RuPdGe2 (P4/mmm)

RuPdGe2 was derived from RuCoGe2 (P4/mmm; itself made from CoSi by substitution) by replacing Co by Pd.

How was it computed?
VASP relaxed the cell in PBE, with PBE PAW potentials (Ge_d, Ru_pv, Pd), a 500 eV cutoff, Gaussian smearing of 0.1 eV. That geometry also served for r2SCAN (VASP). A copy was also relaxed with the machine-learned potential PET-OMat-S.

Computing times, on virtual CPUs of a shared server
Method | k-points | One run
PBE (VASP) | 12×12×6 | 64 s on 1 CPU
r2SCAN (VASP) | 12×12×6 | 3.4 min on 1 CPU
PET-OMat-S | n/a | under 1 s on 1 CPU
One run is the wall time to compute the 4-atom cell from scratch, at fixed geometry with those k-points, plus any analysis of its bands, orbitals and charges, which differs between methods.

The density of states is a broadened average over interpolated bands, and can be 20% or more from the value at the Fermi level itself. The Fermi velocity is from interpolated bands, which at times puts it 10 to 20% too low.

Where are the atoms?
The crystal is tetragonal (P4/mmm). Its primitive cell in extended XYZ format, in Å:
4
Lattice="3.0439 0 0 0 3.0439 0 0 0 6.4647" pbc="T T T"
Pd 0 0 3.232
Ge 1.522 1.522 1.531
Ge 1.522 1.522 4.933
Ru 0 0 0

What does the calculation predict?
Formation energy (eV/atom): PBE gives −0.176, PET-OMat-S gives −0.191
Volume per atom (Å³): PBE gives 14.97, PET-OMat-S gives 14.97
Bulk modulus (GPa): PET-OMat-S gives 142
Density of states at E_F (states/eV per atom): PBE gives 0.52, r2SCAN gives 0.46
Highest phonon at Γ (cm⁻¹): PBE gives 227, PET-OMat-S gives 222
Mean Fermi velocity (10⁵ m/s): PBE gives 4.8, r2SCAN gives 5.2

It has no band gap in PBE, and the states at the Fermi level are mainly Ru d and Pd d.

What is known of its stability?
At 0 K, PBE finds no imaginary vibration at the zone centre.